Relaxed structures: InGaAl2O6

In InGaAl2O6, one Al atom in 6 (6-fold site) was replaced by Co, Ge or Cd. All runs used one cell of 30 atoms, in which the atoms and the lattice relaxed.

Co substituting for Al (6-fold site) in InGaAl2O6 (Cm), 1 in 6, spin-polarized, relaxed in PBEsol (VASP):
30
Lattice="-1.3585 -3.0926 5.7037 -4.8436 -1.5488 -5.7479 6.202 -4.6414 0.0416" pbc="T T T"
O 0.785 -4.648 -4.332
In -3.345 -3.097 -3.9
O -1.286 -3.241 -3.201
O -3.388 -4.655 -2.369
O 2.777 -6.19 -2.343
Al -1.491 -4.661 -1.814
Co -1.511 -1.542 -1.685
O 0.383 -7.748 -1.506
O 0.37 -4.638 -1.506
Ga 1.308 -6.188 -1.179
Ga -4.841 -4.63 -1.206
Ga 1.334 -3.104 -1.189
O -1.731 -6.194 -0.665
O 4.421 -4.561 -0.573
O -1.768 -3.168 -0.621
O 1.973 -6.179 0.51
O -4.179 -4.64 0.488
O 1.945 -3.103 0.517
Al -1.489 -6.21 1.11
Al 4.726 -4.632 1.196
Al -1.488 -3.086 1.154
O -0.589 -1.538 1.344
O -0.64 -4.649 1.412
In 1.504 -7.73 1.846
In 1.461 -4.644 1.838
O -2.647 -2.951 2.528
O 3.562 -4.644 2.585
O 1.451 -6.175 3.378
Al 3.354 -6.168 3.94
O -0.961 -4.629 4.204

Ge substituting for Al (6-fold site) in InGaAl2O6 (Cm), 1 in 6, relaxed in PBEsol (VASP):
30
Lattice="-1.3665 -3.0986 5.7379 -4.8615 -1.5494 -5.7785 6.226 -4.6452 0.0415" pbc="T T T"
O 0.753 -4.646 -4.369
In -3.388 -3.102 -3.939
O -1.294 -3.196 -3.211
O 2.767 -6.197 -2.354
O -3.383 -4.648 -2.381
Al -1.491 -4.676 -1.829
Ge -1.498 -1.547 -1.729
O 0.38 -7.767 -1.507
O 0.369 -4.631 -1.512
Ga 1.291 -6.195 -1.172
Ga -4.826 -4.627 -1.194
Ga 1.38 -3.121 -1.171
O -1.735 -6.195 -0.672
O 4.443 -4.604 -0.589
O -1.775 -3.137 -0.639
O 1.969 -6.182 0.52
O -4.173 -4.641 0.509
O 1.992 -3.119 0.542
Al -1.511 -6.208 1.105
Al -1.505 -3.097 1.149
Al 4.722 -4.635 1.202
O -0.624 -1.544 1.345
O -0.655 -4.652 1.407
In 1.472 -7.736 1.85
In 1.454 -4.652 1.864
O -2.661 -2.998 2.544
O 3.577 -4.65 2.611
O 1.476 -6.192 3.404
Al 3.372 -6.164 3.968
O -0.93 -4.641 4.261

Cd substituting for Al (6-fold site) in InGaAl2O6 (Cm), 1 in 6, spin-polarized, relaxed in PBEsol (VASP):
30
Lattice="-1.3503 -3.1354 5.7083 -4.9753 -1.5668 -5.7889 6.3204 -4.6951 0.0839" pbc="T T T"
O 0.793 -4.676 -4.291
In -3.472 -3.14 -3.955
O -1.362 -3.346 -3.282
O 2.606 -6.266 -2.441
O -3.427 -4.7 -2.404
Al -1.528 -4.738 -1.829
Cd -1.571 -1.563 -1.731
O 0.381 -7.879 -1.512
O 0.355 -4.661 -1.525
Ga 1.228 -6.262 -1.198
Ga -4.876 -4.673 -1.228
Ga 1.408 -3.166 -1.178
O -1.713 -6.265 -0.664
O -1.847 -3.404 -0.549
O 4.452 -4.418 -0.443
O 1.905 -6.24 0.498
O -4.265 -4.695 0.483
O 1.905 -3.176 0.563
Al -1.479 -6.291 1.114
Al -1.475 -3.142 1.163
Al 4.86 -4.651 1.267
O -0.617 -1.556 1.272
O -0.647 -4.721 1.483
In 1.549 -7.813 1.848
In 1.513 -4.718 1.893
O 3.628 -7.612 2.555
O 3.666 -4.7 2.634
O 1.549 -6.264 3.402
Al 3.462 -6.23 3.989
O -0.738 -4.69 4.199
